Relaxed structures: Ag3Cu5O4

One point defect at a time was put into Ag3Cu5O4: O vacancy (next to 2 Cu); O vacancy (next to 4 Cu). The perfect cell has 24 atoms. Its lattice was held, and the atoms relaxed.

A neutral O vacancy (next to 2 Cu) in Ag3Cu5O4 (Cm), 24-atom cell, relaxed in PBEsol (VASP):
23
Lattice="0 5.9752 0 1.1599 0 6.1744 8.5918 2.9876 -3.0905" pbc="T T T"
Cu 7.44 2.988 -1.867
Cu 7.599 5.975 -1.607
O 8.817 5.975 -0.211
O 2.104 2.988 0.014
O 7.21 2.988 0.102
O 5.017 5.975 0.087
Cu 6.069 4.441 0.155
Cu 6.069 7.509 0.155
Ag 3.817 2.988 1.397
Cu 8.195 5.975 1.526
Cu 4.101 5.975 1.663
Cu 8.309 2.988 1.784
Ag 1.695 1.492 2.988
Ag 1.695 4.483 2.988
O 5.264 2.988 3.138
Cu 6.441 4.409 3.214
O 3.146 5.975 3.198
O 7.456 5.975 3.229
Cu 6.441 7.541 3.214
Cu 4.26 2.988 4.683
Ag 4.559 5.975 4.808
Ag 1.731 1.383 5.96
Ag 1.731 4.592 5.96

A neutral O vacancy (next to 4 Cu) in Ag3Cu5O4 (Cm), 24-atom cell, relaxed in PBEsol (VASP):
23
Lattice="0 5.9752 0 1.1599 0 6.1744 8.5918 2.9876 -3.0905" pbc="T T T"
Cu 7.365 5.975 -1.845
Cu 7.543 2.988 -1.655
O 8.435 5.975 -0.18
Ag 1.093 1.536 -0.127
Ag 1.093 4.44 -0.127
Cu 5.817 4.496 0.044
Cu 5.817 7.454 0.044
O 2.601 2.988 0.086
O 6.894 2.988 0.08
O 4.719 5.975 0.055
Cu 8.119 2.988 1.493
Cu 3.771 5.975 1.612
Ag 4.057 2.988 1.74
Cu 8.017 5.975 1.716
O 9.408 2.988 2.825
Ag 1.37 1.52 2.952
Ag 1.37 4.455 2.952
O 2.822 5.975 3.15
O 5.743 2.988 3.188
Cu 6.699 4.683 3.308
Cu 6.699 7.267 3.308
Ag 4.484 5.975 4.544
Cu 4.759 2.988 4.728
